Relaxed structures: RuRhAl2

Films of RuRhAl2 with (110) faces were cut to different thicknesses. Each has the bulk's composition, and bare surfaces. The in-plane lattice was held at the bulk's, and all atoms relaxed.

The (110) surface of RuRhAl2 (P4/mmm), 4.2 Å film, relaxed in PBEsol (Quantum ESPRESSO):
8
Lattice="5.9511 0 0 0 4.2016 0 0 0 15.1011" pbc="T T F"
Rh 0 0 6.537
Ru 2.976 0 6.544
Al 1.486 2.101 6.495
Al 4.465 2.101 6.495
Al 1.486 0 8.607
Al 4.465 0 8.607
Rh 0 2.101 8.564
Ru 2.976 2.101 8.557

The (110) surface of RuRhAl2 (P4/mmm), 6.3 Å film, relaxed in PBEsol (Quantum ESPRESSO):
12
Lattice="5.9511 0 0 0 4.2016 0 0 0 17.2022" pbc="T T F"
Ru 2.976 0 6.534
Al 1.501 2.101 6.5
Al 4.45 2.101 6.5
Rh 0 0 6.579
Al 1.513 0 8.601
Al 4.438 0 8.601
Rh 0 2.101 8.601
Ru 2.976 2.101 8.601
Rh 0 0 10.623
Ru 2.976 0 10.669
Al 1.501 2.101 10.702
Al 4.45 2.101 10.702

The (110) surface of RuRhAl2 (P4/mmm), 8.4 Å film, relaxed in PBEsol (Quantum ESPRESSO):
16
Lattice="5.9511 0 0 0 4.2016 0 0 0 19.3033" pbc="T T F"
Ru 2.976 0 6.512
Al 1.491 2.101 6.507
Al 4.46 2.101 6.507
Rh 0 0 6.582
Al 1.521 0 8.589
Al 4.43 0 8.589
Rh 0 2.101 8.638
Ru 2.976 2.101 8.621
Rh 0 0 10.665
Ru 2.976 0 10.683
Al 1.521 2.101 10.714
Al 4.43 2.101 10.714
Rh 0 2.101 12.721
Al 1.491 0 12.796
Al 4.46 0 12.796
Ru 2.976 2.101 12.791

The (110) surface of RuRhAl2 (P4/mmm), 10.5 Å film, relaxed in PBEsol (Quantum ESPRESSO):
20
Lattice="5.9511 0 0 0 4.2016 0 0 0 21.4043" pbc="T T F"
Ru 2.976 0 6.521
Al 1.484 2.101 6.496
Al 4.467 2.101 6.496
Rh 0 0 6.587
Al 1.517 0 8.598
Al 4.434 0 8.598
Rh 0 2.101 8.644
Ru 2.976 2.101 8.597
Rh 0 0 10.702
Ru 2.976 0 10.702
Al 1.53 2.101 10.702
Al 4.421 2.101 10.702
Al 1.517 0 12.807
Al 4.434 0 12.807
Rh 0 2.101 12.76
Ru 2.976 2.101 12.807
Rh 0 0 14.817
Ru 2.976 0 14.883
Al 1.484 2.101 14.908
Al 4.467 2.101 14.908
